Relaxed structures: FeF3

In FeF3, one Fe atom in 8 was replaced by Mn, Co or Zn. All runs used one cell of 32 atoms, in which the atoms and the lattice relaxed.

FeF3 (I41/amd), spin-polarized, relaxed in r2SCAN:
{"group": "I4_1/amd", "origin": 2, "cell": {"a": 7.315, "c": 10.329}, "sites": [["F", "8e", 0, 0.25, 0.0626], ["F", "16g", 0.1845, 0.0655, 0.875], ["Fe", "8c", 0, 0, 0]]}

FeF3 (I41/amd), spin-polarized, relaxed in PBEsol:
{"group": "I4_1/amd", "origin": 2, "cell": {"a": 7.309, "c": 10.298}, "sites": [["F", "8e", 0, 0.25, 0.064], ["F", "16g", 0.1847, 0.0653, 0.875], ["Fe", "8c", 0, 0, 0]]}

FeF3 (I41/amd), spin-polarized, relaxed in r2SCAN+rVV10:
{"group": "I4_1/amd", "origin": 2, "cell": {"a": 7.294, "c": 10.301}, "sites": [["F", "8e", 0, 0.25, 0.0632], ["F", "16g", 0.185, 0.065, 0.875], ["Fe", "8c", 0, 0, 0]]}

FeF3 (I41/amd), spin-polarized, relaxed in HSE06:
{"group": "I4_1/amd", "origin": 2, "cell": {"a": 7.329, "c": 10.353}, "sites": [["F", "8e", 0, 0.25, 0.0615], ["F", "16g", 0.1844, 0.0656, 0.875], ["Fe", "8c", 0, 0, 0]]}

FeF3 (I41/amd), spin-polarized, relaxed in HSE12s:
{"group": "I4_1/amd", "origin": 2, "cell": {"a": 7.298, "c": 10.312}, "sites": [["F", "8e", 0, 0.25, 0.0606], ["F", "16g", 0.184, 0.066, 0.875], ["Fe", "8c", 0, 0, 0]]}

Mn substituting for Fe in FeF3 (I41/amd), 1 in 8, spin-polarized, relaxed in r2SCAN:
{"group": "P2/m", "cell": {"a": 7.27, "b": 7.318, "c": 10.363, "beta": 90.17}, "sites": [["F", "2m", 0.2394, 0, 0.0583], ["F", "2m", 0.2534, 0, 0.6881], ["F", "2n", 0.2495, 0.5, 0.4363], ["F", "2n", 0.2546, 0.5, 0.8128], ["F", "4o", 0.0652, 0.1872, 0.8732], ["F", "4o", 0.0661, 0.3154, 0.6245], ["F", "4o", 0.4358, 0.3156, 0.625], ["F", "4o", 0.4389, 0.1829, 0.8758], ["Fe", "1d", 0.5, 0, 0], ["Fe", "1f", 0, 0.5, 0.5], ["Fe", "1h", 0.5, 0.5, 0.5], ["Fe", "4o", 0.2505, 0.2501, 0.75], ["Mn", "1a", 0, 0, 0]]}

Mn substituting for Fe in FeF3 (I41/amd), 1 in 8, spin-polarized, relaxed in PBEsol:
{"group": "P2/m", "cell": {"a": 7.274, "b": 7.302, "c": 10.293, "beta": 90.02}, "sites": [["F", "2m", 0.2497, 0, 0.6881], ["F", "2m", 0.2621, 0, 0.0598], ["F", "2n", 0.2489, 0.5, 0.8163], ["F", "2n", 0.2505, 0.5, 0.4351], ["F", "4o", 0.0613, 0.1833, 0.8759], ["F", "4o", 0.065, 0.3158, 0.6254], ["F", "4o", 0.4355, 0.3149, 0.6255], ["F", "4o", 0.4377, 0.1862, 0.8772], ["Fe", "1a", 0, 0, 0], ["Fe", "1f", 0, 0.5, 0.5], ["Fe", "1h", 0.5, 0.5, 0.5], ["Fe", "4o", 0.2507, 0.2501, 0.7508], ["Mn", "1d", 0.5, 0, 0]]}

Mn substituting for Fe in FeF3 (I41/amd), 1 in 8, spin-polarized, relaxed in r2SCAN+rVV10:
{"group": "P2/m", "cell": {"a": 7.251, "b": 7.295, "c": 10.335, "beta": 90.18}, "sites": [["F", "2m", 0.2398, 0, 0.0584], ["F", "2m", 0.2534, 0, 0.6875], ["F", "2n", 0.2495, 0.5, 0.4358], ["F", "2n", 0.2548, 0.5, 0.8133], ["F", "4o", 0.065, 0.1876, 0.8733], ["F", "4o", 0.0656, 0.3149, 0.6245], ["F", "4o", 0.4362, 0.315, 0.6249], ["F", "4o", 0.4398, 0.1834, 0.8755], ["Fe", "1d", 0.5, 0, 0], ["Fe", "1f", 0, 0.5, 0.5], ["Fe", "1h", 0.5, 0.5, 0.5], ["Fe", "4o", 0.2506, 0.25, 0.75], ["Mn", "1a", 0, 0, 0]]}

Mn substituting for Fe in FeF3 (I41/amd), 1 in 8, spin-polarized, relaxed in HSE06:
{"group": "P2/m", "cell": {"a": 7.281, "b": 7.334, "c": 10.4, "beta": 90.24}, "sites": [["F", "2m", 0.2389, 0, 0.0572], ["F", "2m", 0.2543, 0, 0.6889], ["F", "2n", 0.2496, 0.5, 0.4376], ["F", "2n", 0.2556, 0.5, 0.8109], ["F", "4o", 0.0664, 0.1872, 0.8721], ["F", "4o", 0.0667, 0.3156, 0.6242], ["F", "4o", 0.436, 0.3157, 0.625], ["F", "4o", 0.4388, 0.1825, 0.8759], ["Fe", "1d", 0.5, 0, 0], ["Fe", "1f", 0, 0.5, 0.5], ["Fe", "1h", 0.5, 0.5, 0.5], ["Fe", "4o", 0.2509, 0.2501, 0.7497], ["Mn", "1a", 0, 0, 0]]}

Mn substituting for Fe in FeF3 (I41/amd), 1 in 8, spin-polarized, relaxed in HSE12s:
{"group": "P2/m", "cell": {"a": 7.253, "b": 7.301, "c": 10.358, "beta": 90.23}, "sites": [["F", "2m", 0.2394, 0, 0.0567], ["F", "2m", 0.2541, 0, 0.6897], ["F", "2n", 0.2497, 0.5, 0.4386], ["F", "2n", 0.255, 0.5, 0.8099], ["F", "4o", 0.0667, 0.1865, 0.8721], ["F", "4o", 0.0669, 0.316, 0.6242], ["F", "4o", 0.4355, 0.316, 0.6249], ["F", "4o", 0.4379, 0.1825, 0.8758], ["Fe", "1d", 0.5, 0, 0], ["Fe", "1f", 0, 0.5, 0.5], ["Fe", "1h", 0.5, 0.5, 0.5], ["Fe", "4o", 0.2509, 0.25, 0.7496], ["Mn", "1a", 0, 0, 0]]}

Co substituting for Fe in FeF3 (I41/amd), 1 in 8, spin-polarized, relaxed in r2SCAN:
{"group": "P2/m", "cell": {"a": 7.29, "b": 7.316, "c": 10.285, "beta": 90.36}, "sites": [["Co", "1d", 0.5, 0, 0], ["F", "2m", 0.2501, 0, 0.0637], ["F", "2m", 0.2538, 0, 0.6889], ["F", "2n", 0.2494, 0.5, 0.4364], ["F", "2n", 0.2529, 0.5, 0.8142], ["F", "4o", 0.0657, 0.185, 0.8746], ["F", "4o", 0.0669, 0.3152, 0.6252], ["F", "4o", 0.4359, 0.3156, 0.6259], ["F", "4o", 0.4368, 0.1856, 0.8783], ["Fe", "1a", 0, 0, 0], ["Fe", "1f", 0, 0.5, 0.5], ["Fe", "1h", 0.5, 0.5, 0.5], ["Fe", "4o", 0.2519, 0.2501, 0.7515]]}

Co substituting for Fe in FeF3 (I41/amd), 1 in 8, spin-polarized, relaxed in PBEsol:
{"group": "P2/m", "cell": {"a": 7.279, "b": 7.31, "c": 10.254, "beta": 90.39}, "sites": [["Co", "1d", 0.5, 0, 0], ["F", "2m", 0.2499, 0, 0.065], ["F", "2m", 0.2534, 0, 0.6874], ["F", "2n", 0.2492, 0.5, 0.4349], ["F", "2n", 0.2525, 0.5, 0.8151], ["F", "4o", 0.0653, 0.1853, 0.8745], ["F", "4o", 0.0669, 0.3149, 0.6252], ["F", "4o", 0.4359, 0.3153, 0.6257], ["F", "4o", 0.4365, 0.1866, 0.8776], ["Fe", "1a", 0, 0, 0], ["Fe", "1f", 0, 0.5, 0.5], ["Fe", "1h", 0.5, 0.5, 0.5], ["Fe", "4o", 0.252, 0.2499, 0.7515]]}

Co substituting for Fe in FeF3 (I41/amd), 1 in 8, spin-polarized, relaxed in r2SCAN+rVV10:
{"group": "P2/m", "cell": {"a": 7.268, "b": 7.295, "c": 10.257, "beta": 90.37}, "sites": [["Co", "1d", 0.5, 0, 0], ["F", "2m", 0.2502, 0, 0.0643], ["F", "2m", 0.2539, 0, 0.6884], ["F", "2n", 0.2494, 0.5, 0.4358], ["F", "2n", 0.253, 0.5, 0.8147], ["F", "4o", 0.0653, 0.1856, 0.8747], ["F", "4o", 0.0665, 0.3147, 0.6252], ["F", "4o", 0.4364, 0.3151, 0.6259], ["F", "4o", 0.4375, 0.186, 0.8782], ["Fe", "1a", 0, 0, 0], ["Fe", "1f", 0, 0.5, 0.5], ["Fe", "1h", 0.5, 0.5, 0.5], ["Fe", "4o", 0.252, 0.2501, 0.7515]]}

Co substituting for Fe in FeF3 (I41/amd), 1 in 8, spin-polarized, relaxed in HSE06:
{"group": "P2/m", "cell": {"a": 7.305, "b": 7.33, "c": 10.31, "beta": 90.35}, "sites": [["Co", "1d", 0.5, 0, 0], ["F", "2m", 0.2504, 0, 0.0623], ["F", "2m", 0.2537, 0, 0.69], ["F", "2n", 0.2495, 0.5, 0.4377], ["F", "2n", 0.2531, 0.5, 0.8132], ["F", "4o", 0.0661, 0.1848, 0.8747], ["F", "4o", 0.067, 0.3155, 0.6252], ["F", "4o", 0.4358, 0.3157, 0.6259], ["F", "4o", 0.4372, 0.1848, 0.8784], ["Fe", "1a", 0, 0, 0], ["Fe", "1f", 0, 0.5, 0.5], ["Fe", "1h", 0.5, 0.5, 0.5], ["Fe", "4o", 0.2519, 0.2501, 0.7514]]}

Co substituting for Fe in FeF3 (I41/amd), 1 in 8, spin-polarized, relaxed in HSE12s:
{"group": "P2/m", "cell": {"a": 7.274, "b": 7.298, "c": 10.268, "beta": 90.36}, "sites": [["Co", "1d", 0.5, 0, 0], ["F", "2m", 0.2508, 0, 0.0611], ["F", "2m", 0.2537, 0, 0.6909], ["F", "2n", 0.2495, 0.5, 0.4386], ["F", "2n", 0.253, 0.5, 0.8123], ["F", "4o", 0.0663, 0.1844, 0.8748], ["F", "4o", 0.0674, 0.3158, 0.6252], ["F", "4o", 0.4355, 0.3161, 0.626], ["F", "4o", 0.4367, 0.1844, 0.8786], ["Fe", "1a", 0, 0, 0], ["Fe", "1f", 0, 0.5, 0.5], ["Fe", "1h", 0.5, 0.5, 0.5], ["Fe", "4o", 0.2519, 0.2501, 0.7514]]}

Zn substituting for Fe in FeF3 (I41/amd), 1 in 8, spin-polarized, relaxed in r2SCAN:
{"group": "P2/m", "cell": {"a": 7.306, "b": 7.3, "c": 10.308, "beta": 90.43}, "sites": [["F", "2m", 0.2305, 0, 0.0613], ["F", "2m", 0.2469, 0, 0.6883], ["F", "2n", 0.2477, 0.5, 0.8116], ["F", "2n", 0.249, 0.5, 0.4367], ["F", "4o", 0.0642, 0.1835, 0.8763], ["F", "4o", 0.0665, 0.3146, 0.6257], ["F", "4o", 0.4339, 0.315, 0.6241], ["F", "4o", 0.4345, 0.1892, 0.8726], ["Fe", "1a", 0, 0, 0], ["Fe", "1f", 0, 0.5, 0.5], ["Fe", "1h", 0.5, 0.5, 0.5], ["Fe", "4o", 0.2528, 0.2495, 0.7511], ["Zn", "1d", 0.5, 0, 0]]}

Zn substituting for Fe in FeF3 (I41/amd), 1 in 8, spin-polarized, relaxed in PBEsol:
{"group": "P2/m", "cell": {"a": 7.284, "b": 7.28, "c": 10.312, "beta": 90.33}, "sites": [["F", "2m", 0.2371, 0, 0.0612], ["F", "2m", 0.2479, 0, 0.6887], ["F", "2n", 0.2476, 0.5, 0.8093], ["F", "2n", 0.2486, 0.5, 0.4349], ["F", "4o", 0.0641, 0.186, 0.8744], ["F", "4o", 0.0667, 0.3131, 0.6249], ["F", "4o", 0.4327, 0.3143, 0.6226], ["F", "4o", 0.435, 0.1924, 0.8697], ["Fe", "1a", 0, 0, 0], ["Fe", "1f", 0, 0.5, 0.5], ["Fe", "1h", 0.5, 0.5, 0.5], ["Fe", "4o", 0.2514, 0.2493, 0.7511], ["Zn", "1d", 0.5, 0, 0]]}

Zn substituting for Fe in FeF3 (I41/amd), 1 in 8, spin-polarized, relaxed in r2SCAN+rVV10:
{"group": "P2/m", "cell": {"a": 7.28, "b": 7.279, "c": 10.28, "beta": 90.45}, "sites": [["F", "2m", 0.2312, 0, 0.0616], ["F", "2m", 0.247, 0, 0.6879], ["F", "2n", 0.2475, 0.5, 0.8122], ["F", "2n", 0.249, 0.5, 0.436], ["F", "4o", 0.0638, 0.184, 0.8763], ["F", "4o", 0.066, 0.3141, 0.6257], ["F", "4o", 0.4344, 0.3145, 0.624], ["F", "4o", 0.4356, 0.1898, 0.8726], ["Fe", "1a", 0, 0, 0], ["Fe", "1f", 0, 0.5, 0.5], ["Fe", "1h", 0.5, 0.5, 0.5], ["Fe", "4o", 0.2529, 0.2495, 0.7512], ["Zn", "1d", 0.5, 0, 0]]}
